Relaxed structures: TiMoGe2Si2

In TiMoGe2Si2, a fraction x of the Mo atoms was replaced by W. Every composition used one cell of 12 atoms with 2 of these sites, and the atoms and the lattice relaxed.

TiMoGe2Si2 (C2), relaxed in r2SCAN (VASP):
{"group": "C2", "cell": {"a": 4.767, "b": 8.534, "c": 4.921, "beta": 118.83}, "sites": [["Ge", "2a", 0, 0.1563, 0], ["Ge", "2b", 0, 0.5874, 0.5], ["Mo", "2b", 0, 0.2553, 0.5], ["Si", "2a", 0, 0.8504, 0], ["Si", "2b", 0, 0.9041, 0.5], ["Ti", "2a", 0, 0.4965, 0]]}

TiMoGe2Si2 (C2), relaxed in PBEsol (Quantum ESPRESSO):
{"group": "C2", "cell": {"a": 4.749, "b": 8.384, "c": 4.922, "beta": 118.73}, "sites": [["Ge", "2a", 0, 0.1585, 0], ["Ge", "2b", 0, 0.5854, 0.5], ["Mo", "2b", 0, 0.2542, 0.5], ["Si", "2a", 0, 0.8468, 0], ["Si", "2b", 0, 0.908, 0.5], ["Ti", "2a", 0, 0.4971, 0]]}

Ti2MoWGe4Si4 (C2), relaxed in PBEsol (Quantum ESPRESSO):
{"group": "C2", "cell": {"a": 8.629, "b": 8.399, "c": 4.748, "beta": 90.15}, "sites": [["Ge", "2a", 0, 0.8352, 0], ["Ge", "2b", 0, 0.3369, 0.5], ["Ge", "4c", 0.2495, 0.4073, 0.2482], ["Mo", "2a", 0, 0.5046, 0], ["Si", "2a", 0, 0.1569, 0], ["Si", "2b", 0, 0.6584, 0.5], ["Si", "4c", 0.2499, 0.5976, 0.7507], ["Ti", "4c", 0.2498, 0.2469, 0.7483], ["W", "2b", 0, 0.0042, 0.5]]}

TiWGe2Si2 (C2), relaxed in r2SCAN (VASP):
{"group": "C2", "cell": {"a": 4.758, "b": 8.59, "c": 4.906, "beta": 118.83}, "sites": [["Ge", "2a", 0, 0.1539, 0], ["Ge", "2b", 0, 0.5891, 0.5], ["Si", "2a", 0, 0.8525, 0], ["Si", "2b", 0, 0.9024, 0.5], ["Ti", "2a", 0, 0.4964, 0], ["W", "2b", 0, 0.2557, 0.5]]}
